SbH4I (P4/nmm)

This crystal was built from PH4Br (P4/nmm) by replacing P by Sb, then replacing Br by I.

We optimised the atoms and lattice with plane-wave HSE06+D3 in VASP, keeping the symmetry. For comparison we relaxed it with r2SCAN+D3(BJ) (VASP).

Computing times, on virtual CPUs of a shared Intel Xeon server
Method | k-points | One run
HSE06+D3 (VASP) | 2×2×3 | 3.9 min on 1 CPU
r2SCAN+D3(BJ) (VASP) | 4×4×6 | 2 min on 1 CPU
LAK (VASP) | 4×4×6 | 3.4 min on 1 CPU
RPA@r2SCAN (VASP) | n/a | 60 min on 16 CPUs
HSE06+BSE (VASP) | 4×4×5 | 9.3 min on 16 CPUs
One run is the wall time to compute the 12-atom cell from scratch, at fixed geometry with those k-points, plus any analysis of its bands, orbitals and charges, which differs between methods. Semilocal runs correct the energies, forces and stresses of HSE06+D3 (VASP) for a coarse k-mesh, and a single run's time leaves them out. The time of a method with +BSE in its name includes its semilocal bands and screening, but not the run whose gap it borrows. The RPA's time for a cell covers about twenty starts of its program, on the primitive cell and several k-meshes, which count as one run.

Spin-orbit coupling is left out of the properties listed below, though the crystal holds I and Sb. The formation energy's elemental references include the I2 molecule. HSE06+D3 (VASP): In tests on layered crystals, this functional mostly had a layer's own lattice within 1%, but put the layers 2 to 3% too far apart. The HSE06+D3 k-mesh is coarse, which can put its gap about 0.1 eV off.

Property | HSE06+D3 | r2SCAN+D3(BJ)
Band gap (eV) | 4.07 | 3.46
Formation energy (eV/atom) | n/a | 0.102
Volume per atom (Å³) | 17.74 | 17.30
Bulk modulus (GPa) | 15 | 16

In HSE06+D3 the gap is indirect. The machine-learned potential PET-OMAD-S+D3(BJ) disagrees on the volume per atom, giving 15.19 Å³. Local-orbital vdW-DF-C09 in the program SIESTA disagrees on the formation energy, giving −0.039 eV/atom. Excitons were added by the Bethe-Salpeter equation (HSE06+BSE, in VASP), on PBEsol bands moved rigidly to the gap of HSE06+D3. The equation's k-mesh and limited bands can put its refractive index 5% off, or 10% near the absorption edge. HSE06's gap is often 1 to 3 eV too narrow in a wide-gap crystal, and about 1 eV in a thin film, which puts the excitons too low by as much, and an index up to 15% too high. In HSE06+BSE, the mean refractive index at 589 nm is 2.50.

At 0 K, rev-vdW-DF2 in the program VASP finds no imaginary vibration at the zone centre, though rev-vdW-DF2 in the program Quantum ESPRESSO finds it unstable, with imaginary vibration at the zone centre (down to 36i cm⁻¹). In r2SCAN+D3(BJ) it is unstable against its elements. The RPA's numerical error is about 5 meV per atom in a crystal with a clear gap and 15 in one without, or at times three times that, so it doesn't resolve smaller differences. In RPA@r2SCAN (VASP), at the HSE06+D3 geometry, this crystal's formation energy from the elements is 0.150 eV/atom.

The crystal is tetragonal (P4/nmm). Its primitive cell in extended XYZ format, in Å:
12
Lattice="6.5627 0 0 0 6.5627 0 0 0 4.9424" pbc="T T T"
H 3.281 1.927 1.001
H 0 1.355 3.941
H 1.355 0 1.001
H 1.927 3.281 3.941
H 3.281 4.636 1.001
H 0 5.208 3.941
H 5.208 0 1.001
H 4.636 3.281 3.941
Sb 0 0 0
Sb 3.281 3.281 0
I 3.281 0 3.056
I 0 3.281 1.886